Relaxed structures: SnGeSi

In SnGeSi, every Ge atom was replaced by C or Pb. Each began in the structure of SnGeSi, and the atoms and the lattice relaxed within its symmetry.

SnCSi (Cm), relaxed in PBE (GPAW):
{"group": "Cm", "cell": {"a": 11.183, "b": 3.236, "c": 6.445, "beta": 107.17}, "sites": [["C", "2a", 0.0044, 0.5, 0.8314], ["C", "2a", 0.2996, 0.5, 0.9665], ["Si", "2a", 0.1544, 0.5, 0.0447], ["Si", "2a", 0.3622, 0, 0.9179], ["Sn", "2a", 0.2023, 0, 0.4108], ["Sn", "2a", 0.4771, 0.5, 0.5786]]}

SnPbSi (Cm), relaxed in PBE (GPAW):
{"group": "Cm", "cell": {"a": 14.971, "b": 4.481, "c": 6.431, "beta": 115.33}, "sites": [["Pb", "2a", 0.1774, 0, 0.4145], ["Pb", "2a", 0.4997, 0, 0.7797], ["Si", "2a", 0.1718, 0.5, 0.1667], ["Si", "2a", 0.3311, 0, 0.8404], ["Sn", "2a", 0.3231, 0.5, 0.0594], ["Sn", "2a", 0.4969, 0.5, 0.4894]]}

SnPbSi (Cm), held on the lattice of SnGeSi, relaxed in PBE (GPAW):
{"group": "Cm", "cell": {"a": 13.889, "b": 4.206, "c": 5.97, "beta": 115.12}, "sites": [["Pb", "2a", 0.1791, 0, 0.9435], ["Pb", "2a", 0.4989, 0, 0.2197], ["Si", "2a", 0.1708, 0.5, 0.1723], ["Si", "2a", 0.3319, 0, 0.8197], ["Sn", "2a", 0.3213, 0.5, 0.5865], ["Sn", "2a", 0.498, 0.5, 0.5083]]}
